Magnetic moments of NaLi3Mn2F12 (P-3)

The starting structure is that of Li2MnF6 (P-3), with the Li on one of its sites replaced by Na.

Method
VASP relaxed the atoms and the lattice in PBE+U, with PBE PAW potentials (Li_sv, F, Na_pv, Mn_pv), a 520 eV cutoff, Gaussian smearing of 0.05 eV, U = 3.9 eV on Mn d and 5×5×3 k-points along the computed cell's own vectors. r2SCAN was run once at that geometry, with no U, from the same starting spins. The spins are collinear and spin–orbit coupling is left out, so no moment has an orbital part. An atom's moment is the part within a sphere round it, so the atoms' moments needn't add up to the cell's. In a test, such moments on V to Ni lay typically 0.2 to 0.4 μB from measured ordered moments. In a test, a search of spin orders like the one below ended with antiparallel spins for three in four known antiferromagnets, and with parallel ones for seven in eight ferromagnets.

Computing times, on virtual CPUs of a shared Intel Xeon server
Method | k-points | Work | Runs | Total CPU time
PBE+U (VASP) | 5×5×3 | 1 cell of 18 atoms, relaxed | 3 | 28 min
r2SCAN (VASP) | 5×5×3 | 1 cell of 18 atoms, fixed geometry | 1 | 39 min
A total includes any relaxation, mostly from another method's geometry, and further runs for band edges, spin states, other properties or references, whose cells and meshes can differ.

The PBE+U formation energy is against the pure elements, each relaxed by the same method but with no U on Mn. It includes the fitted corrections of Wang et al. (2021) that the Materials Project uses: −0.462 eV for each F and −1.668 eV for each Mn. In a test on known compounds, such values lay typically 0.05 eV per atom from measured enthalpies, and over 0.18 in one case of ten. It doesn't show whether the crystal is stable against other compounds.

Structure
The crystal is trigonal (P-3). Its 18-atom cell in extended XYZ format, in Å:
18
Lattice="5.0818 0 0 -2.5409 4.401 0 0 0 9.4479" pbc="T T T"
Li 0 2.934 2.19
Li 0 0 0
Li 2.541 1.467 7.257
F -0.653 4.301 6.166
F 1.742 0.155 1.208
F 4.077 1.431 1.208
F -0.857 1.685 6.166
F 0.737 1.586 8.24
F 1.031 1.585 3.282
F 1.51 2.816 6.166
F 1.804 2.815 1.208
F 3.398 2.716 3.282
F -1.536 2.97 8.24
F 0.799 4.246 8.24
F 3.193 0.1 3.282
Na 0 0 4.724
Mn 0 2.934 7.211
Mn 2.541 1.467 2.237

Spin moments in μB, in the same order of atoms:
PBE+U: 0.00 0.00 0.00 0.00 0.00 0.00 0.00 0.00 0.00 0.00 0.00 0.00 0.00 0.00 0.00 0.00 2.97 2.97
r2SCAN: 0.00 0.00 0.00 0.02 0.02 0.02 0.02 0.02 0.02 0.02 0.02 0.02 0.02 0.02 0.02 0.00 2.82 2.82

Results
Net spin moment of the 18-atom cell: PBE+U gives 6.00 μB, r2SCAN gives 6.00 μB
Formation energy: PBE+U gives −2.878 eV/atom
Volume: PBE+U gives 11.74 Å³ per atom

In PBE+U the state given has parallel spins, and a gap at the computed k-points. Its spins started with sizes of 5 μB on Mn. The crystal was first relaxed from a start with parallel spins, and one other pattern of signs was then tried at that geometry. The first state is the one given. The other had antiparallel spins that cancel, and lay within 1 meV per atom of Mn of it, above or below. So small a difference leaves the true order open. The relaxation kept the symmetry of the atoms and their starting spins. Any distortions of under 0.02 Å were then averaged out.